Relaxed structures: AlN

Biaxial strain was applied to AlN in the (0001) plane. Positive strain is tensile. The atoms and the rest of the lattice relaxed, so that the only stress is the imposed one.

AlN (P63mc), -0.5% biaxial strain in the (0001) plane, relaxed in PBE (VASP):
{"group": "P6_3mc", "cell": {"a": 3.113, "c": 5.03}, "sites": [["Al", "2b", "1/3", "2/3", 0.9999], ["N", "2b", "1/3", "2/3", 0.3801]]}

AlN (P63mc), -1.5% biaxial strain in the (0001) plane, other dimensions held, relaxed in PBE (VASP):
{"group": "P6_3mc", "cell": {"a": 3.082, "c": 5.016}, "sites": [["Al", "2b", "1/3", "2/3", 0.0006], ["N", "2b", "1/3", "2/3", 0.3794]]}
